Relaxed structures: Ba4Zr2SnPbO12

Shear strain was applied to Ba4Zr2SnPbO12 between [110] and [001]. The strain is the decrease of the right angle between them, in hundredths of a radian. Indices refer to the conventional cell of the ordered crystal (I4/mmm). On the tetragonal axes of the simpler crystal in which Pb and Sn aren't told apart, [001] is of the type <001> and [110] is of the type <100>. Only the atoms relaxed in the strained cells.

Ba4Zr2SnPbO12 (I4/mmm), +1.12% shear strain between [110] and [001], relaxed in PBEsol (VASP):
{"group": "C2/m", "cell": {"a": 8.4, "b": 8.4, "c": 9.291, "beta": 116.23}, "sites": [["Ba", "8j", 0.1254, 0.2502, 0.7511], ["O", "2c", 0, 0, 0.5], ["O", "2d", 0, 0.5, 0.5], ["O", "4f", 0.25, 0.25, 0.5], ["O", "4g", 0, 0.256, 0], ["O", "4i", 0.1245, 0.5, 0.2484], ["O", "4i", 0.1276, 0, 0.255], ["O", "4i", 0.2436, 0.5, 0.9991], ["Pb", "2a", 0, 0, 0], ["Sn", "2b", 0, 0.5, 0], ["Zr", "4i", 0.2484, 0.5, 0.4966]]}

Ba4Zr2SnPbO12 (I4/mmm), +2.25% shear strain between [110] and [001], relaxed in PBEsol (VASP):
{"group": "C2/m", "cell": {"a": 8.4, "b": 8.4, "c": 9.249, "beta": 115.71}, "sites": [["Ba", "8j", 0.1253, 0.2504, 0.751], ["O", "2c", 0, 0, 0.5], ["O", "2d", 0, 0.5, 0.5], ["O", "4f", 0.25, 0.25, 0.5], ["O", "4g", 0, 0.256, 0], ["O", "4i", 0.1248, 0.5, 0.2484], ["O", "4i", 0.1277, 0, 0.255], ["O", "4i", 0.2431, 0.5, 0.9981], ["Pb", "2a", 0, 0, 0], ["Sn", "2b", 0, 0.5, 0], ["Zr", "4i", 0.2485, 0.5, 0.4966]]}

Ba4Zr2SnPbO12 (I4/mmm), +3.38% shear strain between [110] and [001], relaxed in PBEsol (VASP):
{"group": "C2/m", "cell": {"a": 8.401, "b": 8.4, "c": 9.207, "beta": 115.19}, "sites": [["Ba", "8j", 0.1251, 0.2506, 0.751], ["O", "2c", 0, 0, 0.5], ["O", "2d", 0, 0.5, 0.5], ["O", "4f", 0.25, 0.25, 0.5], ["O", "4g", 0, 0.256, 0], ["O", "4i", 0.1251, 0.5, 0.2484], ["O", "4i", 0.1279, 0, 0.255], ["O", "4i", 0.2427, 0.5, 0.9973], ["Pb", "2a", 0, 0, 0], ["Sn", "2b", 0, 0.5, 0], ["Zr", "4i", 0.2486, 0.5, 0.4966]]}
